Sn2Sb2O4ICl (Amm2)

Sn2Sb2O4ICl was built from PbSbO2I (Cmcm) by replacing 50% of the I by Cl in an ordered pattern, then replacing Pb by Sn.

Our DFT code relaxed the cell in HSE06, with our DFT code's soft PAW datasets, plane waves to 420 eV, Gaussian smearing of 0.02 eV. A copy was also relaxed with r2SCAN (our DFT code) and the machine-learned potential MACE-MPA-0.

Computing times, on virtual CPUs of a shared AMD EPYC server
Method | k-points | One run
HSE06 (our DFT code) | 5×5×5 | 97 s on 4 CPUs
HSE06 (VASP) | 3×3×3 | not given
r2SCAN (our DFT code) | 5×5×5 | 97 s on 1 CPU
MS2 (VASP) | 5×5×5 | not given
rMGGAC (VASP) | 5×5×5 | not given
B1WC (VASP) | 3×3×3 | not given
MACE-MPA-0 | n/a | under 1 s on 1 CPU
One run is the wall time to compute the 10-atom cell from scratch, at fixed geometry with those k-points, plus any analysis of its bands, orbitals and charges, which differs between methods. Semilocal runs correct the energies, forces and stresses of HSE06 (VASP) for a coarse k-mesh, and a single run's time leaves them out.

A machine-learned potential finds that this structure, once disturbed, distorts and gains at least 32 meV per atom. Spin-orbit coupling is left out of the properties listed below, though the crystal holds I and Sb. The formation energy's elemental references include the I2 molecule. A review of the runs doubts the harmonic-mean electron mass from r2SCAN (our DFT code), as the result may have an error that comes from the set-up or the analysis.

{"space_group": "Amm2 (No. 38)", "abc_angstrom": [5.448, 5.582, 13.564], "angles": [90, 90, 90], "sites": [["O", "8f", 0.2516, 0.2288, 0.4978], ["Sb", "2b", 0.5, 0, 0.4196], ["Sb", "2a", 0, 0, 0.5692], ["Cl", "2b", 0.5, 0, 0.7956], ["I", "2a", 0, 0, 0.249], ["Sn", "2b", 0.5, 0, 0.0856], ["Sn", "2a", 0, 0, 0.8895]]}

Band gap (eV): HSE06 gives 2.48, r2SCAN gives 1.87
Formation energy (eV/atom): HSE06 gives −1.085, r2SCAN gives −1.219, MACE-MPA-0 gives −1.298
Volume per atom (Å³): HSE06 gives 20.62, r2SCAN gives 20.29, MACE-MPA-0 gives 20.93
Harmonic-mean electron mass (m_e): HSE06 gives 0.395, r2SCAN gives 0.392

In HSE06 the gap is indirect; the conduction edge is mainly Sn p and Sb p. PBEsol in our DFT code disagrees on the band gap, giving 1.06 eV. MS2 in the program VASP disagrees on the band gap, giving 1.23 eV.

At 0 K, PBEsol in our DFT code finds no imaginary vibration at the zone centre, though MACE-MPA-0 finds a vibration that is very soft or unstable.